Relaxed structures: Hf2CN

One point defect at a time was put into Hf2CN: C vacancy; C-on-N antisite. The perfect cell has 36 atoms. Its lattice was held, and the atoms relaxed.

Hf2CN (P-3m1), relaxed in r2SCAN (VASP):
{"group": "P-3m1", "cell": {"a": 3.178, "c": 5.492}, "sites": [["C", "1b", 0, 0, 0.5], ["Hf", "2d", "1/3", "2/3", 0.2552], ["N", "1a", 0, 0, 0]]}

A neutral C vacancy in Hf2CN (P-3m1), 36-atom cell, relaxed in r2SCAN (VASP):
{"group": "R-3m", "cell": {"a": 9.535, "c": 16.477}, "sites": [["C", "6c", 0, 0, 0.1683], ["C", "18g", 0, 0.3299, 0.5], ["Hf", "18h", 0.1041, 0.552, 0.2533], ["Hf", "18h", 0.1101, 0.555, 0.9142], ["Hf", "18h", 0.1107, 0.2215, 0.9133], ["N", "3a", 0, 0, 0], ["N", "6c", 0, 0, 0.3419], ["N", "18f", 0, 0.3317, 0]]}

A neutral C vacancy in Hf2CN (P-3m1), 36-atom cell, relaxed in LDA (Quantum ESPRESSO):
{"group": "R-3m", "cell": {"a": 9.432, "c": 16.255}, "sites": [["C", "6c", 0, 0, 0.1683], ["C", "18g", 0, 0.3302, 0.5], ["Hf", "18h", 0.1047, 0.5523, 0.2533], ["Hf", "18h", 0.1101, 0.555, 0.9151], ["Hf", "18h", 0.1108, 0.2216, 0.914], ["N", "3a", 0, 0, 0], ["N", "6c", 0, 0, 0.3411], ["N", "18f", 0, 0.3314, 0]]}

A neutral C-on-N antisite in Hf2CN (P-3m1), 36-atom cell, relaxed in r2SCAN (VASP):
{"group": "R-3m", "cell": {"a": 9.535, "c": 16.477}, "sites": [["C", "3a", 0, 0, 0], ["C", "3b", 0, 0, 0.5], ["C", "6c", 0, 0, 0.1671], ["C", "18g", 0, 0.3316, 0.5], ["Hf", "18h", 0.1097, 0.5548, 0.5831], ["Hf", "18h", 0.1109, 0.2217, 0.5817], ["Hf", "18h", 0.111, 0.5555, 0.9141], ["N", "6c", 0, 0, 0.3341], ["N", "18f", 0, 0.3351, 0]]}

A neutral C-on-N antisite in Hf2CN (P-3m1), 36-atom cell, relaxed in LDA (Quantum ESPRESSO):
{"group": "R-3m", "cell": {"a": 9.432, "c": 16.255}, "sites": [["C", "3a", 0, 0, 0], ["C", "3b", 0, 0, 0.5], ["C", "6c", 0, 0, 0.1663], ["C", "18g", 0, 0.3317, 0.5], ["Hf", "18h", 0.109, 0.5545, 0.5833], ["Hf", "18h", 0.1108, 0.2216, 0.5822], ["Hf", "18h", 0.111, 0.5555, 0.9145], ["N", "6c", 0, 0, 0.3338], ["N", "18f", 0, 0.3349, 0]]}
